Relaxed structures: Cu

Biaxial strain was applied to pure Cu in the (001) plane. Positive strain is tensile. The atoms and the rest of the lattice relaxed, so that the only stress is the imposed one.

Cu (Fm-3m), -0.8% biaxial strain in the (001) plane, relaxed in PBE (GPAW):
{"group": "I4/mmm", "cell": {"a": 2.554, "c": 3.68}, "sites": [["Cu", "2a", 0, 0, 0]]}

Cu (Fm-3m), +1.6% biaxial strain in the (001) plane, relaxed in PBE (GPAW):
{"group": "I4/mmm", "cell": {"a": 2.616, "c": 3.55}, "sites": [["Cu", "2a", 0, 0, 0]]}

Cu (Fm-3m), +1.6% biaxial strain in the (001) plane, other dimensions held, relaxed in PBE (GPAW):
{"group": "I4/mmm", "cell": {"a": 2.616, "c": 3.641}, "sites": [["Cu", "2a", 0, 0, 0]]}
